Relaxed structures: InAlS3

In InAlS3, one In atom in 6 was replaced by Ge, Cd or Sn. All runs used one cell of 30 atoms, in which the atoms and the lattice relaxed.

InAlS3 (R3c), relaxed in PBE (VASP):
{"group": "R3c", "cell": {"a": 6.366, "c": 17.027}, "sites": [["Al", "6a", 0, 0, 0.3488], ["In", "6a", 0, 0, 0.1408], ["S", "18b", 0.0501, 0.35, 0.9201]]}

Ge substituting for In in InAlS3 (R3c), 1 in 6, spin-polarized, relaxed in PBE (VASP):
30
Lattice="-3.1755 -5.5001 0 6.3509 0 0 0 0 16.9939" pbc="T T T"
Al 3.175 -1.833 0.253
S 0.794 -5.41 1.463
S -1.907 -3.483 1.463
S 1.113 -2.107 1.463
In 0 0 2.399
Al 0 -3.667 3.101
S -1.269 -5.316 4.309
S 2.063 -3.941 4.309
S -0.794 -1.743 4.309
In 3.175 -1.833 5.242
Al 0 0 5.945
S 3.971 -3.575 7.154
S 1.27 -1.651 7.154
S 4.286 -0.274 7.154
In 0 -3.667 8.086
Al 3.175 -1.833 8.788
S -0.826 -5.417 10.001
S 1.929 -3.507 10.001
S -1.102 -2.076 10.001
Ge 0 0 11.002
Al 0 -3.667 11.539
S 1.29 -5.317 12.766
S -2.074 -3.959 12.766
S 0.784 -1.724 12.766
In 3.175 -1.833 13.683
Al 0 0 14.419
S 2.377 -3.57 15.607
S 5.079 -1.657 15.607
S 2.071 -0.273 15.607
In 0 -3.667 16.552

Cd substituting for In in InAlS3 (R3c), 1 in 6, spin-polarized, relaxed in PBE (VASP):
30
Lattice="-3.1814 -5.5103 0 6.3628 0 0 0 0 17.0496" pbc="T T T"
Al 3.181 -1.837 0.261
S 0.794 -5.418 1.478
S -1.907 -3.489 1.478
S 1.113 -2.114 1.478
In 0 0 2.398
Al 0 -3.674 3.102
S -1.271 -5.327 4.315
S 2.067 -3.948 4.315
S -0.796 -1.746 4.315
In 3.181 -1.837 5.253
Al 0 0 5.946
S 3.974 -3.588 7.158
S 1.268 -1.647 7.158
S 4.302 -0.275 7.158
In 0 -3.674 8.112
Al 3.181 -1.837 8.806
S -0.747 -5.424 10.013
S 1.889 -3.445 10.013
S -1.143 -2.152 10.013
Cd 0 0 10.826
Al 0 -3.674 11.63
S 1.264 -5.316 12.873
S -2.055 -3.947 12.873
S 0.791 -1.757 12.873
In 3.181 -1.837 13.77
Al 0 0 14.437
S 2.394 -3.59 15.7
S 5.093 -1.642 15.7
S 2.057 -0.279 15.7
In 0 -3.674 16.595

Sn substituting for In in InAlS3 (R3c), 1 in 6, spin-polarized, relaxed in PBE (VASP):
30
Lattice="-3.1944 -5.5329 0 6.3889 0 0 0 0 17.0386" pbc="T T T"
Al 3.194 -1.844 0.275
S 0.8 -5.438 1.473
S -1.915 -3.507 1.473
S 1.115 -2.121 1.473
In 0 0 2.395
Al 0 -3.689 3.104
S -1.276 -5.352 4.308
S 2.078 -3.962 4.308
S -0.802 -1.752 4.308
In 3.194 -1.844 5.235
Al 0 0 5.93
S 3.991 -3.604 7.148
S 1.272 -1.654 7.148
S 4.32 -0.275 7.148
In 0 -3.689 8.078
Al 3.194 -1.844 8.76
S -0.698 -5.449 10.004
S 1.874 -3.413 10.004
S -1.176 -2.204 10.004
Sn 0 0 10.91
Al 0 -3.689 11.633
S 1.272 -5.341 12.858
S -2.067 -3.964 12.858
S 0.795 -1.761 12.858
In 3.194 -1.844 13.768
Al 0 0 14.482
S 2.396 -3.595 15.679
S 5.109 -1.66 15.679
S 2.078 -0.278 15.679
In 0 -3.689 16.598

Sn substituting for In in InAlS3 (R3c), 1 in 6, spin-polarized, relaxed in r2SCAN (VASP):
30
Lattice="-3.1706 -5.4917 0 6.3413 0 0 0 0 16.9072" pbc="T T T"
Al 3.171 -1.831 0.271
S 0.8 -5.402 1.462
S -1.908 -3.484 1.462
S 1.108 -2.097 1.462
In 0 0 2.38
Al 0 -3.661 3.079
S -1.26 -5.315 4.274
S 2.062 -3.925 4.274
S -0.803 -1.743 4.274
In 3.171 -1.831 5.2
Al 0 0 5.885
S 3.966 -3.582 7.094
S 1.256 -1.644 7.094
S 4.289 -0.266 7.094
In 0 -3.661 8.017
Al 3.171 -1.831 8.697
S -0.7 -5.412 9.926
S 1.866 -3.391 9.926
S -1.167 -2.18 9.926
Sn 0 0 10.826
Al 0 -3.661 11.539
S 1.255 -5.304 12.757
S -2.05 -3.927 12.757
S 0.795 -1.753 12.757
In 3.171 -1.831 13.663
Al 0 0 14.367
S 2.373 -3.573 15.559
S 5.078 -1.65 15.559
S 2.061 -0.269 15.559
In 0 -3.661 16.472
